Relaxed structures: Cr2B3

Superlattices of Cr2B3 and Mo2B3 were built with (001) interfaces. Each has n planes of Cr and then n of Mo, and n was varied. Each stands free: its atoms and lattice relaxed, so the two kinds of layer share one in-plane lattice. The two pure crystals are given unstrained, in the same structure.

Cr2B3 (Cmcm), relaxed in PBEsol (VASP):
{"group": "Cmcm", "cell": {"a": 2.894, "b": 18.054, "c": 2.929}, "sites": [["B", "4c", 0, 0.3269, 0.75], ["B", "4c", 0, 0.3809, 0.25], ["B", "4c", 0, 0.4763, 0.25], ["Cr", "4c", 0, 0.0718, 0.25], ["Cr", "4c", 0, 0.203, 0.75]]}

CrMoB3 (Amm2), 1 + 1 superlattice, spin-polarized, relaxed in PBEsol (VASP):
{"group": "Amm2", "cell": {"a": 2.997, "b": 3.072, "c": 18.558}, "sites": [["B", "2a", 0, 0, 0.3802], ["B", "2a", 0, 0, 0.4787], ["B", "2a", 0, 0, 0.6677], ["B", "2b", 0.5, 0, 0.3276], ["B", "2b", 0.5, 0, 0.5249], ["B", "2b", 0.5, 0, 0.6158], ["Cr", "2a", 0, 0, 0.0714], ["Cr", "2a", 0, 0, 0.8008], ["Mo", "2b", 0.5, 0, 0.2038], ["Mo", "2b", 0.5, 0, 0.9291]]}
